Relaxed structures: WMoSeTe3

In WMoSeTe3, one W atom in 4 was replaced by V, Nb or Bi. All runs used one cell of 24 atoms, in which the atoms and the lattice relaxed.

V substituting for W in WMoSeTe3 (P3m1), 1 in 4, relaxed in rev-vdW-DF2 (VASP):
{"group": "P3m1", "cell": {"a": 6.96, "c": 13.763}, "sites": [["Mo", "1b", "1/3", "2/3", 0.7613], ["Mo", "3d", 0.333, 0.1665, 0.7613], ["Se", "1a", 0, 0, 0.8776], ["Se", "3d", 0.5002, 0.0004, 0.8774], ["Te", "1a", 0, 0, 0.6264], ["Te", "1b", "1/3", "2/3", 0.1037], ["Te", "1b", "1/3", "2/3", 0.386], ["Te", "3d", 0.3297, 0.1648, 0.1149], ["Te", "3d", 0.3297, 0.1649, 0.3748], ["Te", "3d", 0.5002, 0.0004, 0.6267], ["V", "1a", 0, 0, 0.2449], ["W", "3d", 0.018, 0.509, 0.2449]]}

Nb substituting for W in WMoSeTe3 (P3m1), 1 in 4, relaxed in rev-vdW-DF2 (VASP):
{"group": "P3m1", "cell": {"a": 6.981, "c": 13.809}, "sites": [["Mo", "1b", "1/3", "2/3", 0.7613], ["Mo", "3d", 0.3339, 0.1669, 0.7612], ["Nb", "1a", 0, 0, 0.245], ["Se", "1a", 0, 0, 0.8764], ["Se", "3d", 0.0002, 0.5001, 0.8768], ["Te", "1a", 0, 0, 0.6277], ["Te", "1b", "1/3", "2/3", 0.1201], ["Te", "1b", "1/3", "2/3", 0.3695], ["Te", "3d", 0.0004, 0.5002, 0.6272], ["Te", "3d", 0.3348, 0.1674, 0.1067], ["Te", "3d", 0.3349, 0.1674, 0.3831], ["W", "3d", 0.5119, 0.0238, 0.2449]]}

Bi substituting for W in WMoSeTe3 (P3m1), 1 in 4, relaxed in rev-vdW-DF2 (VASP):
{"group": "P3m1", "cell": {"a": 6.982, "c": 14.439}, "sites": [["Bi", "1a", 0, 0, 0.2439], ["Mo", "1b", "1/3", "2/3", 0.7611], ["Mo", "3d", 0.3341, 0.167, 0.7611], ["Se", "1a", 0, 0, 0.8714], ["Se", "3d", 0.001, 0.5005, 0.8719], ["Te", "1a", 0, 0, 0.6336], ["Te", "1b", "1/3", "2/3", 0.1365], ["Te", "1b", "1/3", "2/3", 0.3528], ["Te", "3d", 0.001, 0.5005, 0.633], ["Te", "3d", 0.3587, 0.1794, 0.3962], ["Te", "3d", 0.3601, 0.1801, 0.0932], ["W", "3d", 0.534, 0.0681, 0.2449]]}
